RbLuOS (R3m)

The starting structure is that of RbLaS2 (R-3m), with La replaced by Lu and half of the S replaced by O in one ordered arrangement.

Method
Structure relaxed by PBE in our DFT code. Also run on that structure: the hybrid HSE06@PBE (GPAW) and r2SCAN (our DFT code). Relaxed separately: the machine-learned potential MACE-MPA-0.

Computing times, on virtual CPUs of a shared Intel Xeon (Granite Rapids) server
Method | k-points | One run
PBE (our DFT code) | 9×9×9 | 88 s on 1 CPU
r2SCAN (our DFT code) | 9×9×9 | 2.8 min on 1 CPU
HSE06@PBE (GPAW) | 5×5×5 | not given
MACE-MPA-0 | n/a | under 1 s on 1 CPU
One run is the wall time to compute the 4-atom cell from scratch, at fixed geometry with those k-points, plus any analysis of its bands, orbitals and charges, which differs between methods.

The formation energy's elemental references include the S8 molecule.

Properties
Property | Method and value
Band gap (eV) | PBE gives 2.07, HSE06@PBE gives 3.15, r2SCAN gives 2.57
Formation energy (eV/atom) | PBE gives −2.139, MACE-MPA-0 gives −2.272
Volume per atom (Å³) | PBE gives 21.14, MACE-MPA-0 gives 20.99
Bulk modulus (GPa) | PBE gives 58, MACE-MPA-0 gives 63
Harmonic-mean electron mass (m_e) | PBE gives 0.362, r2SCAN gives 0.400
Shear modulus (GPa) | PBE gives 34, MACE-MPA-0 gives 36
Highest TO phonon at Γ (cm⁻¹) | PBE gives 363, MACE-MPA-0 gives 356

In PBE the gap is direct; the valence edge is mainly S p.

Stability
At 0 K, PBE finds no imaginary vibration at the zone centre.

Structure
The crystal is trigonal (R3m). Its primitive cell in fractional coordinates:
a, b, c = 3.683, 3.683, 7.504 Å; α, β, γ = 104.21°, 75.79°, 120°
O 0.7763 0.2237 0.671
S 0.2301 0.7699 0.3097
Rb 0.005 0.995 0.9849
Lu 0.4885 0.5115 0.5344

Rb has 3 O at 3.10 and 3 S at 3.16 Å; Lu has 3 O at 2.34 and 3 S at 2.67 Å.